Relaxed structures: InGaSb2

One point defect at a time was put into InGaSb2: Sb-on-In antisite; Ga interstitial. The perfect cell has 36 atoms. Its lattice was held, and the atoms relaxed.

A neutral Ga interstitial in InGaSb2 (P3m1), 36-atom cell, relaxed in PBEsol (VASP):
37
Lattice="6.6814 -3.8575 7.3513 0 -7.715 -7.3513 6.6814 3.8575 -7.3513" pbc="T T T"
In 6.681 -3.709 -10.979
Sb 6.681 -3.79 -8.149
Ga 2.243 -6.369 -7.389
Ga 6.681 -6.379 -7.389
Ga 11.12 -6.369 -7.389
Ga 4.375 -2.546 -7.4
Ga 8.987 -2.546 -7.4
Ga 6.681 1.444 -7.401
Ga 6.681 -1.219 -6.094
Sb 2.242 -6.37 -4.728
Sb 6.681 -6.37 -4.734
Sb 11.121 -6.37 -4.728
Sb 4.414 -2.525 -4.694
Sb 8.949 -2.525 -4.694
Sb 6.681 1.4 -4.695
In 4.467 -7.652 -3.679
In 8.895 -7.652 -3.679
In 6.681 -3.815 -3.666
In 4.43 0.084 -3.666
In 8.933 0.084 -3.666
In 2.157 -3.83 -3.629
In 11.206 -3.83 -3.629
Sb 4.506 -7.676 -0.86
Sb 8.856 -7.676 -0.86
Sb 2.23 -3.786 -0.798
Sb 6.681 -3.774 -0.849
Sb 11.132 -3.786 -0.798
Sb 4.467 0.063 -0.849
Sb 8.896 0.063 -0.849
Ga 6.681 -6.341 -0.037
Ga 4.473 -2.491 -0.038
Ga 8.89 -2.491 -0.038
Sb 6.681 -6.343 2.624
Sb 4.464 -2.496 2.618
Sb 8.899 -2.496 2.618
In 6.681 -3.773 3.672
Sb 6.681 -3.728 6.491
